Relaxed structures: TaCo6Ti5

Hydrostatic pressure was applied to TaCo6Ti5. The atoms and the lattice relaxed at each pressure.

TaCo6Ti5 (Cmmm), spin-polarized, relaxed in PBEsol (VASP):
{"group": "Cmmm", "cell": {"a": 4.168, "b": 12.501, "c": 5.925}, "sites": [["Co", "4l", 0, 0.5, 0.2555], ["Co", "8n", 0, 0.1681, 0.253], ["Ta", "2a", 0, 0, 0], ["Ti", "2d", 0, 0, 0.5], ["Ti", "4i", 0, 0.3322, 0], ["Ti", "4j", 0, 0.3332, 0.5]]}

TaCo6Ti5 (Cmmm), at 5 GPa, spin-polarized, relaxed in PBEsol (VASP):
{"group": "Cmmm", "cell": {"a": 4.12, "b": 12.366, "c": 5.905}, "sites": [["Co", "4l", 0, 0.5, 0.2572], ["Co", "8n", 0, 0.1683, 0.2538], ["Ta", "2a", 0, 0, 0], ["Ti", "2d", 0, 0, 0.5], ["Ti", "4i", 0, 0.3321, 0], ["Ti", "4j", 0, 0.3332, 0.5]]}

TaCo6Ti5 (Cmmm), at 10 GPa, spin-polarized, relaxed in PBEsol (VASP):
{"group": "Cmmm", "cell": {"a": 4.087, "b": 12.275, "c": 5.861}, "sites": [["Co", "4l", 0, 0.5, 0.258], ["Co", "8n", 0, 0.1686, 0.2541], ["Ta", "2a", 0, 0, 0], ["Ti", "2d", 0, 0, 0.5], ["Ti", "4i", 0, 0.3321, 0], ["Ti", "4j", 0, 0.3333, 0.5]]}

TaCo6Ti5 (Cmmm), at 20 GPa, spin-polarized, relaxed in PBEsol (VASP):
{"group": "Cmmm", "cell": {"a": 3.905, "b": 11.751, "c": 6.135}, "sites": [["Co", "4l", 0, 0.5, 0.2715], ["Co", "8n", 0, 0.1672, 0.264], ["Ta", "2a", 0, 0, 0], ["Ti", "2d", 0, 0, 0.5], ["Ti", "4i", 0, 0.3325, 0], ["Ti", "4j", 0, 0.3327, 0.5]]}
